Crystal record: NaLiNb4O10 (C2/m)

This crystal was derived from NaV2O5 (Pmmn) by replacing V by Nb, then replacing 50% of the Na by Li in an ordered pattern.

PBEsol: plane-wave DFT, gave the structure
SevenNet-l3i5: machine-learned potential, relaxed for itself

Computing times, on virtual CPUs of a shared Intel Xeon (Granite Rapids) server
Method | k-points | Work | Runs | Total CPU time
PBEsol | 6×6×5 | 3 cells of 16 atoms, relaxed | 15 | 9.6 min
r2SCAN | 6×6×5 | 3 cells of 16 atoms, fixed geometry | 8 | 6 min
SevenNet-l3i5 | n/a | 3 cells of 16 atoms, relaxed, some with phonons | 63 | 1.3 min
This crystal was computed as one of a series. A total includes any relaxation, mostly from another method's geometry, and further runs for band edges, spin states, other properties or references, whose cells and meshes can differ.

A machine-learned potential finds that this structure, once disturbed, distorts and gains at least 41 meV per atom. The density of states is a broadened average over interpolated bands, and can be 20% or more from the value at the Fermi level itself. The k-mesh alone can make changes of about 3% in the density of states, so its trend here is hardly resolved.

data_NaLiNb4O10
_symmetry_space_group_name_H-M 'C2/m'
_symmetry_Int_Tables_number 12
_cell_length_a 8.099
_cell_length_b 7.793
_cell_length_c 6.447
_cell_angle_alpha 90
_cell_angle_beta 108.32
_cell_angle_gamma 90
loop_
_atom_site_label
_atom_site_fract_x
_atom_site_fract_y
_atom_site_fract_z
O1 0.25 0.25 0
O2 0.0823 0.2524 0.3292
O3 0.1694 0 0.6901
O4 0.324 0 0.3091
Li1 0 0 0
Na1 0 0.5 0
Nb1 0.3292 0.25 0.3169

Formation energy (eV/atom): PBEsol gives −2.529, SevenNet-l3i5 gives −2.367
Volume per atom (Å³): PBEsol gives 12.07, SevenNet-l3i5 gives 12.71
Density of states within 0.4 eV of E_F (states/eV per atom): PBEsol gives 0.19

It has no band gap in PBEsol, and the states at the Fermi level are mainly Nb d.

At 0 K, SevenNet-l3i5 finds it unstable, with imaginary vibration at the zone centre (down to 219i cm⁻¹).